Relaxed structures: Nb3Ru

In Nb3Ru, every Nb atom was replaced by Ti, Zr or Hf. Each began in the structure of Nb3Ru, and the atoms and the lattice relaxed within its symmetry.

Nb3Ru (Pm-3n), relaxed in r2SCAN (VASP):
{"group": "Pm-3n", "cell": {"a": 5.139}, "sites": [["Nb", "6c", 0, 0.5, 0.25], ["Ru", "2a", 0, 0, 0]]}

Nb3Ru (Pm-3n), relaxed in PBEsol (VASP):
{"group": "Pm-3n", "cell": {"a": 5.099}, "sites": [["Nb", "6c", 0, 0.5, 0.25], ["Ru", "2a", 0, 0, 0]]}

Nb3Ru (Pm-3n), relaxed in LDA (our DFT code):
{"group": "Pm-3n", "cell": {"a": 5.069}, "sites": [["Nb", "6c", 0, 0.5, 0.25], ["Ru", "2a", 0, 0, 0]]}

Nb3Ru (Pm-3n), relaxed in MS2 (VASP):
{"group": "Pm-3n", "cell": {"a": 5.141}, "sites": [["Nb", "6c", 0, 0.5, 0.25], ["Ru", "2a", 0, 0, 0]]}

Ti3Ru (Pm-3n), relaxed in PBEsol (VASP):
{"group": "Pm-3n", "cell": {"a": 4.949}, "sites": [["Ru", "2a", 0, 0, 0], ["Ti", "6c", 0, 0.5, 0.25]]}

Ti3Ru (Pm-3n), relaxed in LDA (our DFT code):
{"group": "Pm-3n", "cell": {"a": 4.901}, "sites": [["Ru", "2a", 0, 0, 0], ["Ti", "6c", 0, 0.5, 0.25]]}

Zr3Ru (Pm-3n), unstable to distortion according to a learned potential, relaxed in PBEsol (VASP):
{"group": "Pm-3n", "cell": {"a": 5.353}, "sites": [["Ru", "2a", 0, 0, 0], ["Zr", "6c", 0, 0.5, 0.25]]}

Zr3Ru (Pm-3n), unstable to distortion according to a learned potential, relaxed in LDA (our DFT code):
{"group": "Pm-3n", "cell": {"a": 5.304}, "sites": [["Ru", "2a", 0, 0, 0], ["Zr", "6c", 0, 0.5, 0.25]]}

Zr3Ru (Pm-3n), unstable to distortion according to a learned potential, relaxed in MS2 (VASP):
{"group": "Pm-3n", "cell": {"a": 5.385}, "sites": [["Ru", "2a", 0, 0, 0], ["Zr", "6c", 0, 0.5, 0.25]]}

Hf3Ru (Pm-3n), unstable to distortion according to a learned potential, relaxed in r2SCAN (VASP):
{"group": "Pm-3n", "cell": {"a": 5.348}, "sites": [["Hf", "6c", 0, 0.5, 0.25], ["Ru", "2a", 0, 0, 0]]}

Hf3Ru (Pm-3n), unstable to distortion according to a learned potential, relaxed in PBEsol (VASP):
{"group": "Pm-3n", "cell": {"a": 5.304}, "sites": [["Hf", "6c", 0, 0.5, 0.25], ["Ru", "2a", 0, 0, 0]]}

Hf3Ru (Pm-3n), unstable to distortion according to a learned potential, relaxed in LDA (our DFT code):
{"group": "Pm-3n", "cell": {"a": 5.256}, "sites": [["Hf", "6c", 0, 0.5, 0.25], ["Ru", "2a", 0, 0, 0]]}

Hf3Ru (Pm-3n), held on the lattice of Nb3Ru, relaxed in r2SCAN (VASP):
{"group": "Pm-3n", "cell": {"a": 5.139}, "sites": [["Hf", "6c", 0, 0.5, 0.25], ["Ru", "2a", 0, 0, 0]]}

Hf3Ru (Pm-3n), held on the lattice of Nb3Ru, relaxed in PBEsol (VASP):
{"group": "Pm-3n", "cell": {"a": 5.099}, "sites": [["Hf", "6c", 0, 0.5, 0.25], ["Ru", "2a", 0, 0, 0]]}

Hf3Ru (Pm-3n), held on the lattice of Nb3Ru, relaxed in LDA (our DFT code):
{"group": "Pm-3n", "cell": {"a": 5.07}, "sites": [["Hf", "6c", 0, 0.5, 0.25], ["Ru", "2a", 0, 0, 0]]}
